Computed properties of Ag3AuGeSb3 (P4/mmm)

This crystal was built from Au4GeSb3 (Pm-3m) by replacing 75% of the Au by Ag in an ordered pattern.

Method
We optimised the atoms and lattice with plane-wave r2SCAN in VASP, keeping the symmetry. For comparison we relaxed it with PBEsol (VASP) and the machine-learned potential PET-OMat-S.

Computing times, on virtual CPUs of a shared Intel Xeon server
Method | k-points | One run
r2SCAN (VASP) | 7×7×7 | not given
r2SCAN (GPAW) | 7×7×7 | 2.7 min on 8 CPUs
PBEsol (VASP) | 7×7×7 | not given
rMS-RPBEl (VASP) | 7×7×7 | not given
PET-OMat-S | n/a | under 1 s on 1 CPU
One run is the wall time to compute the 8-atom cell from scratch, at fixed geometry with those k-points, plus any analysis of its bands, orbitals and charges, which differs between methods.

A machine-learned potential finds that this structure, once disturbed, distorts and gains at least 98 meV per atom. The density of states is a broadened average over interpolated bands, and can be 20% or more from the value at the Fermi level itself.

Structure
The crystal is tetragonal (P4/mmm). Its primitive cell in fractional coordinates:
a, b, c = 5.668, 5.668, 5.648 Å; α, β, γ = 90°, 90°, 90°
Ge 0.5 0.5 0.5
Sb 0.5 0 0
Sb 0 0.5 0
Sb 0 0 0.5
Ag 0 0 0
Ag 0 0.5 0.5
Ag 0.5 0 0.5
Au 0.5 0.5 0

Properties
Method | Formation energy (eV/atom) | Volume per atom (Å³) | Density of states within 0.4 eV of E_F (states/eV per atom)
r2SCAN | 0.224 | 22.68 | 0.47
PBEsol | 0.168 | 21.98 | 0.48
PET-OMat-S | 0.190 | 23.23 | n/a

It has no band gap in r2SCAN.

Stability
At 0 K, PET-OMat-S finds almost no stiffness against one strain. In r2SCAN it is unstable against its elements.